Relaxed structures: SnZnGe2O6

The Zn and Ge atoms of SnZnGe2O6 were arranged in different patterns on the sites that they share. All patterns used one cell of 20 atoms with 6 of these sites, and the atoms and the lattice relaxed.

SnZnGe2O6 (R3), R3 order with 100% unlike pairs, relaxed in r2SCAN (VASP):
{"group": "R3", "cell": {"a": 5.241, "c": 13.273}, "sites": [["Ge", "3a", 0, 0, 0.4972], ["Ge", "3a", 0, 0, 0.9986], ["O", "9b", 0.0087, 0.6112, 0.7584], ["O", "9b", 0.0125, 0.456, 0.2597], ["Sn", "3a", 0, 0, 0.2384], ["Zn", "3a", 0, 0, 0.7168]]}

SnZnGe2O6 (R3), R3 order with 100% unlike pairs, relaxed in PBEsol (VASP):
{"group": "R3", "cell": {"a": 5.246, "c": 13.293}, "sites": [["Ge", "3a", 0, 0, 0.4965], ["Ge", "3a", 0, 0, 0.9987], ["O", "9b", 0.0081, 0.6143, 0.7581], ["O", "9b", 0.0133, 0.4532, 0.26], ["Sn", "3a", 0, 0, 0.2394], ["Zn", "3a", 0, 0, 0.7163]]}

SnZnGe2O6 (R3), R3 order with 58% unlike pairs, relaxed in r2SCAN (VASP):
{"group": "R3", "cell": {"a": 5.323, "c": 13.567}, "sites": [["Ge", "3a", 0, 0, 0.4959], ["Ge", "3a", 0, 0, 0.6994], ["O", "9b", 0.0156, 0.6411, 0.0907], ["O", "9b", 0.0439, 0.4411, 0.2672], ["Sn", "3a", 0, 0, 0.2362], ["Zn", "3a", 0, 0, 0.0001]]}

SnZnGe2O6 (R3), R3 order with 58% unlike pairs, relaxed in PBEsol (VASP):
{"group": "R3", "cell": {"a": 5.328, "c": 13.566}, "sites": [["Ge", "3a", 0, 0, 0.4955], ["Ge", "3a", 0, 0, 0.6998], ["O", "9b", 0.0145, 0.6458, 0.0919], ["O", "9b", 0.0441, 0.4389, 0.2676], ["Sn", "3a", 0, 0, 0.2329], ["Zn", "3a", 0, 0, 0.9985]]}

SnZnGe2O6 (R3), R3 order with 42% unlike pairs, relaxed in r2SCAN (VASP):
{"group": "R3", "cell": {"a": 5.003, "c": 19.893}, "sites": [["Ge", "3a", 0, 0, 0.0221], ["Ge", "3a", 0, 0, 0.6888], ["O", "9b", 0.0001, 0.3579, 0.3031], ["O", "9b", 0.0001, 0.6251, 0.4077], ["Sn", "3a", 0, 0, 0.2423], ["Zn", "3a", 0, 0, 0.4197]]}

SnZnGe2O6 (R3), R3 order with 42% unlike pairs, relaxed in PBEsol (VASP):
{"group": "R3", "cell": {"a": 5.027, "c": 18.997}, "sites": [["Ge", "3a", 0, 0, 0.0223], ["Ge", "3a", 0, 0, 0.6894], ["O", "9b", 0.0003, 0.3599, 0.3012], ["O", "9b", 0.0417, 0.7083, 0.7447], ["Sn", "3a", 0, 0, 0.2369], ["Zn", "3a", 0, 0, 0.4189]]}

SnZnGe2O6 (R3), R3 order with 29% unlike pairs, unstable to distortion according to a learned potential, relaxed in PBEsol (VASP):
{"group": "R3", "cell": {"a": 5.283, "c": 27.348}, "sites": [["Ge", "3a", 0, 0, 0.0023], ["Ge", "3a", 0, 0, 0.2492], ["Ge", "3a", 0, 0, 0.6456], ["Ge", "3a", 0, 0, 0.7566], ["O", "9b", 0.012, 0.7194, 0.2026], ["O", "9b", 0.0154, 0.4509, 0.6182], ["O", "9b", 0.0204, 0.5536, 0.3662], ["O", "9b", 0.0413, 0.3344, 0.4512], ["Sn", "3a", 0, 0, 0.3888], ["Sn", "3a", 0, 0, 0.8947], ["Zn", "3a", 0, 0, 0.1403], ["Zn", "3a", 0, 0, 0.5026]]}
